Relaxed structures: In2PSb

Films of In2PSb with (11-20) faces were cut to different thicknesses. Each has the bulk's composition, and bare surfaces. Indices refer to the conventional cell of the ordered crystal (R-3m). The in-plane lattice was held at the bulk's, and all atoms relaxed.

The (11-20) surface of In2PSb (R-3m), 3.9 Å film, relaxed in PBEsol (Quantum ESPRESSO):
8
Lattice="7.44 -0.0001 0 -2.0811 6.4901 0 0 0 14.9693" pbc="T T F"
Sb 3.72 0 6.086
P -1.041 3.245 6.525
In 1.221 1.718 7.025
In 4.138 4.772 7.025
In 5.178 1.527 7.944
In 0.181 4.963 7.944
P 0 0 8.444
Sb 2.679 3.245 8.883

The (11-20) surface of In2PSb (R-3m), 5.9 Å film, relaxed in PBEsol (Quantum ESPRESSO):
12
Lattice="7.44 -0.0001 0 -2.0811 6.4901 0 0 0 16.9386" pbc="T T F"
P -1.041 3.245 6.412
In 1.057 1.539 6.571
In 4.302 4.951 6.571
Sb 3.72 0 7.012
P 0 0 8.469
In 5.53 1.916 8.469
Sb 2.679 3.245 8.469
In -0.171 4.574 8.469
Sb 3.72 0 9.926
In 1.057 1.539 10.367
In 4.302 4.951 10.367
P -1.041 3.245 10.527

The (11-20) surface of In2PSb (R-3m), 7.9 Å film, relaxed in PBEsol (Quantum ESPRESSO):
16
Lattice="7.44 -0.0001 0 -2.0811 6.4901 0 0 0 18.9079" pbc="T T F"
Sb 3.72 0 6.436
P -1.041 3.245 6.488
In 1.119 1.607 6.694
In 4.24 4.883 6.694
In 5.319 1.681 8.25
In 0.04 4.809 8.25
P 0 0 8.529
Sb 2.679 3.245 8.597
Sb 3.72 0 10.311
P -1.041 3.245 10.379
In 1.081 1.564 10.658
In 4.278 4.926 10.658
In 5.281 1.638 12.214
In 0.078 4.852 12.214
P 0 0 12.42
Sb 2.679 3.245 12.472
